Relaxed structures: AlB2N3

In AlB2N3, every Al atom was replaced by Sc, Ga or In. Each began in the structure of AlB2N3, and the atoms and the lattice relaxed within its symmetry.

AlB2N3 (C2/m), unstable to distortion according to a learned potential, relaxed in LDA (CP2K):
{"group": "C2/m", "cell": {"a": 13.525, "b": 2.643, "c": 7.982, "beta": 123.01}, "sites": [["Al", "4i", 0.2469, 0, 0.7387], ["B", "4i", 0.0709, 0.5, 0.3909], ["B", "4i", 0.0819, 0, 0.9096], ["N", "4i", 0.0337, 0.5, 0.8071], ["N", "4i", 0.1229, 0, 0.4853], ["N", "4i", 0.1787, 0, 0.1094]]}

ScB2N3 (C2/m), relaxed in r2SCAN+rVV10 (VASP):
{"group": "C2/m", "cell": {"a": 13.864, "b": 2.659, "c": 8.164, "beta": 120.91}, "sites": [["B", "4i", 0.0608, 0.5, 0.3612], ["B", "4i", 0.1001, 0, 0.8969], ["N", "4i", 0.0529, 0.5, 0.7946], ["N", "4i", 0.1247, 0, 0.4246], ["N", "4i", 0.1803, 0, 0.0932], ["Sc", "4i", 0.2175, 0.5, 0.288]]}

ScB2N3 (C2/m), relaxed in rev-vdW-DF2 (VASP):
{"group": "C2/m", "cell": {"a": 13.884, "b": 2.665, "c": 8.186, "beta": 120.84}, "sites": [["B", "4i", 0.0607, 0.5, 0.36], ["B", "4i", 0.1002, 0, 0.8994], ["N", "4i", 0.0525, 0.5, 0.798], ["N", "4i", 0.1243, 0, 0.4243], ["N", "4i", 0.1815, 0, 0.0954], ["Sc", "4i", 0.218, 0.5, 0.2897]]}

ScB2N3 (C2/m), relaxed in LDA (CP2K):
{"group": "C2/m", "cell": {"a": 13.951, "b": 2.636, "c": 8.21, "beta": 122.08}, "sites": [["B", "4i", 0.0609, 0.5, 0.348], ["B", "4i", 0.1039, 0, 0.9074], ["N", "4i", 0.054, 0.5, 0.8075], ["N", "4i", 0.1247, 0, 0.4123], ["N", "4i", 0.1892, 0, 0.1036], ["Sc", "4i", 0.2216, 0.5, 0.2949]]}

GaB2N3 (C2/m), unstable to distortion according to a learned potential, relaxed in rev-vdW-DF2 (VASP):
{"group": "C2/m", "cell": {"a": 13.877, "b": 2.683, "c": 8.182, "beta": 123.29}, "sites": [["B", "4i", 0.0721, 0.5, 0.3954], ["B", "4i", 0.0769, 0, 0.9017], ["Ga", "4i", 0.2471, 0, 0.7432], ["N", "4i", 0.0295, 0.5, 0.8015], ["N", "4i", 0.1215, 0, 0.4878], ["N", "4i", 0.1722, 0, 0.0977]]}

GaB2N3 (C2/m), unstable to distortion according to a learned potential, relaxed in LDA (CP2K):
{"group": "C2/m", "cell": {"a": 13.7, "b": 2.66, "c": 8.051, "beta": 122.84}, "sites": [["B", "4i", 0.0726, 0.5, 0.3957], ["B", "4i", 0.0767, 0, 0.9008], ["Ga", "4i", 0.2474, 0, 0.7427], ["N", "4i", 0.0295, 0.5, 0.801], ["N", "4i", 0.1221, 0, 0.4875], ["N", "4i", 0.1723, 0, 0.0971]]}

InB2N3 (C2/m), unstable to distortion according to a learned potential, relaxed in r2SCAN+rVV10 (VASP):
{"group": "C2/m", "cell": {"a": 15.177, "b": 2.689, "c": 6.743, "beta": 115.16}, "sites": [["B", "4i", 0.0563, 0, 0.8424], ["B", "4i", 0.094, 0.5, 0.3961], ["In", "4i", 0.2448, 0.5, 0.2107], ["N", "4i", 0.0053, 0.5, 0.7669], ["N", "4i", 0.1427, 0, 0.4701], ["N", "4i", 0.1587, 0, 0.9715]]}

InB2N3 (C2/m), unstable to distortion according to a learned potential, relaxed in rev-vdW-DF2 (VASP):
{"group": "C2/m", "cell": {"a": 15.243, "b": 2.697, "c": 6.815, "beta": 115.28}, "sites": [["B", "4i", 0.0558, 0, 0.8425], ["B", "4i", 0.0941, 0.5, 0.3975], ["In", "4i", 0.2451, 0.5, 0.2098], ["N", "4i", 0.005, 0.5, 0.7673], ["N", "4i", 0.1419, 0, 0.4722], ["N", "4i", 0.1584, 0, 0.9709]]}

InB2N3 (C2/m), unstable to distortion according to a learned potential, relaxed in LDA (CP2K):
{"group": "C2/m", "cell": {"a": 15.029, "b": 2.675, "c": 6.746, "beta": 115.02}, "sites": [["B", "4i", 0.055, 0, 0.8424], ["B", "4i", 0.095, 0.5, 0.3979], ["In", "4i", 0.245, 0.5, 0.2101], ["N", "4i", 0.0044, 0.5, 0.7675], ["N", "4i", 0.1427, 0, 0.4725], ["N", "4i", 0.1582, 0, 0.9713]]}

ScB2N3 (C2/m), held on the lattice of AlB2N3, relaxed in r2SCAN+rVV10 (VASP):
{"group": "C2/m", "cell": {"a": 13.718, "b": 2.661, "c": 8.12, "beta": 123.64}, "sites": [["B", "4i", 0.0593, 0.5, 0.373], ["B", "4i", 0.1087, 0, 0.8827], ["N", "4i", 0.0625, 0.5, 0.7747], ["N", "4i", 0.1254, 0, 0.4271], ["N", "4i", 0.1804, 0, 0.0891], ["Sc", "4i", 0.2092, 0.5, 0.283]]}

ScB2N3 (C2/m), held on the lattice of AlB2N3, relaxed in rev-vdW-DF2 (VASP):
{"group": "C2/m", "cell": {"a": 13.683, "b": 2.672, "c": 8.109, "beta": 123.23}, "sites": [["B", "4i", 0.0593, 0.5, 0.3734], ["B", "4i", 0.1087, 0, 0.8848], ["N", "4i", 0.0619, 0.5, 0.778], ["N", "4i", 0.1251, 0, 0.4286], ["N", "4i", 0.1819, 0, 0.0912], ["Sc", "4i", 0.2098, 0.5, 0.2844]]}

ScB2N3 (C2/m), held on the lattice of AlB2N3, relaxed in LDA (CP2K):
{"group": "C2/m", "cell": {"a": 13.518, "b": 2.643, "c": 7.984, "beta": 123.01}, "sites": [["B", "4i", 0.0595, 0.5, 0.3693], ["B", "4i", 0.1105, 0, 0.8855], ["N", "4i", 0.0626, 0.5, 0.7792], ["N", "4i", 0.1252, 0, 0.4229], ["N", "4i", 0.1858, 0, 0.0932], ["Sc", "4i", 0.2126, 0.5, 0.2864]]}
